Mg2CdZn5O8 (Cm)

The starting structure is that of ZnO (P6_3mc), with 1/4 of the Zn replaced by Mg and 1/8 of the Zn replaced by Cd in one ordered arrangement.

Method
VASP relaxed the cell in r2SCAN, with PBE PAW potentials (O, Mg, Zn, Cd), a 520 eV cutoff, Gaussian smearing of 0.02 eV. That geometry also served for the hybrid HSE06 (VASP). A copy was also relaxed with PBEsol (VASP).

Computing times, on virtual CPUs of a shared Intel Xeon server
Method | k-points | One run
r2SCAN (VASP) | 7×5×7 | not given
r2SCAN (GPAW) | 7×5×7 | 2.3 h on 8 CPUs
PBEsol (VASP) | 7×5×7 | not given
LAK (VASP) | 7×5×7 | not given
HSE06 (VASP) | 4×3×4 | not given
One run is the wall time to compute the 16-atom cell from scratch, at fixed geometry with those k-points, plus any analysis of its bands, orbitals and charges, which differs between methods.

Structure
data_Mg2CdZn5O8
_symmetry_space_group_name_H-M 'Cm'
_symmetry_Int_Tables_number 8
_cell_length_a 21.829
_cell_length_b 3.287
_cell_length_c 5.711
_cell_angle_alpha 90
_cell_angle_beta 104.95
_cell_angle_gamma 90
loop_
_atom_site_label
_atom_site_fract_x
_atom_site_fract_y
_atom_site_fract_z
O1 0.2781 0 0.9463
O2 0.9052 0 0.2371
O3 0.7769 0 0.4418
O4 0.3931 0 0.7263
O5 0.5347 0 0.2232
O6 0.1591 0 0.4898
O7 0.037 0 0.6786
O8 0.6546 0 0.9934
Mg1 0.6286 0 0.3036
Mg2 0.2524 0 0.5857
Zn1 0.372 0 0.0459
Zn2 0.001 0 0.3317
Zn3 0.8705 0 0.5279
Zn4 0.1299 0 0.7912
Zn5 0.7487 0 0.0832
Cd1 0.4976 0 0.8337

Properties
Method | Band gap (eV) | Formation energy (eV/atom) | Volume per atom (Å³) | Harmonic-mean electron mass (m_e)
r2SCAN | 1.33 | −1.903 | 12.37 | 0.239
HSE06 | 2.47 | n/a | n/a | n/a
PBEsol | 0.81 | −1.725 | 12.35 | 0.183

In r2SCAN the gap is direct; the valence edge is mainly O p and Zn d; the conduction edge is mainly Zn s and O s.

Stability
At 0 K, the machine-learned potential MACE-MPA-0 finds no imaginary vibration in a supercell of 32 atoms.